PtNi3Ge4 (R3)

This crystal was modelled from PtNi3Si4 (R3; itself made from NiSi by substitution) by replacing Si by Ge.

We optimised the atoms and lattice with plane-wave PBEsol in GPAW, keeping the symmetry. For comparison we relaxed it with the machine-learned potential PET-OMat-S.

Computing times, on virtual CPUs of a shared server
Method | k-points | One run
PBEsol (GPAW) | 8×8×8 | 2 min on 4 CPUs
r2SCAN (VASP) | 8×8×8 | not given
PET-OMat-S | n/a | under 1 s on 1 CPU
One run is the wall time to compute the 8-atom cell from scratch, at fixed geometry with those k-points, plus any analysis of its bands, orbitals and charges, which differs between methods.

The density of states is a broadened average over interpolated bands, and can be 20% or more from the value at the Fermi level itself. The properties listed below are for a state with no moment on Ni.

Method | Formation energy (eV/atom) | Volume per atom (Å³) | Density of states at E_F (states/eV per atom)
PBEsol | −0.232 | 13.54 | 0.40
PET-OMat-S | −0.172 | 14.08 | n/a

It has no band gap in PBEsol.

At 0 K, PET-OMat-S finds almost no stiffness against one strain.

The crystal is trigonal, R3 (No. 146, hexagonal axes), with a = 6.929 Å, c = 7.818 Å. Its sites are Ge 3a (0, 0, 0.698), 9b (0.0321, 0.2639, 0.096); Ni 9b (0.6179, 0.0248, 0.219); Pt 3a (0, 0, 0.356).